Crystal record: Sc6Bi3TeS2 (C2/m)

Sc6Bi3TeS2 was derived from Sc2BiTe (R-3m) by replacing 66.7% of the Te by S in an ordered pattern.

Structure relaxed by r2SCAN in a DFT program. Relaxed separately: PBEsol and the machine-learned potential PET-MAD-S 1.6.

Computing times, on virtual CPUs of a shared AMD EPYC server
Method | k-points | One run
r2SCAN | 6×6×5 | 2.7 min on 1 CPU
PBEsol | 6×6×5 | 95 s on 1 CPU
r2SCAN+SOC | 6×6×5 | 2 min on 6 CPUs
PET-MAD-S 1.6 | n/a | under 1 s on 1 CPU
One run is the wall time to compute the 12-atom cell from scratch, at fixed geometry with those k-points, plus any analysis of its bands, orbitals and charges, which differs between methods.

The formation energy's elemental references include the S8 molecule. The density of states is a broadened average over interpolated bands, and can be 20% or more from the value at the Fermi level itself.

Property | Method and value
Formation energy (eV/atom) | r2SCAN gives −1.286, PBEsol gives −1.180, PET-MAD-S 1.6 gives −1.301
Volume per atom (Å³) | r2SCAN gives 23.41, PBEsol gives 22.52, PET-MAD-S 1.6 gives 23.22
Bulk modulus (GPa) | r2SCAN gives 74, PBEsol gives 77, PET-MAD-S 1.6 gives 68
Density of states within 0.4 eV of E_F (states/eV per atom) | r2SCAN gives 0.52, PBEsol gives 0.55
Shear modulus (GPa) | r2SCAN gives 44, PBEsol gives 41, PET-MAD-S 1.6 gives 41
Debye temperature from elasticity (K) | r2SCAN gives 303, PBEsol gives 291, PET-MAD-S 1.6 gives 290

It has no band gap in r2SCAN, and the states at the Fermi level are mainly Sc d.

At 0 K, PBEsol finds no imaginary vibration at the zone centre. Its r2SCAN energy of mixing from Sc2BiTe and Sc2BiS in the R-3m structure is +23 meV/atom.

The crystal is monoclinic, C2/m (No. 12), with a = 6.972 Å, b = 12.047 Å, c = 7.084 Å, β = 109.2°. Its sites are Sc 4i (0.212, 0, 0.715), 8j (0.245, 0.1794, 0.273); S 4h (0, 0.1685, 1/2); Te 2d (0, 1/2, 1/2); Bi 2a (0, 0, 0), 4g (0, 0.3434, 0).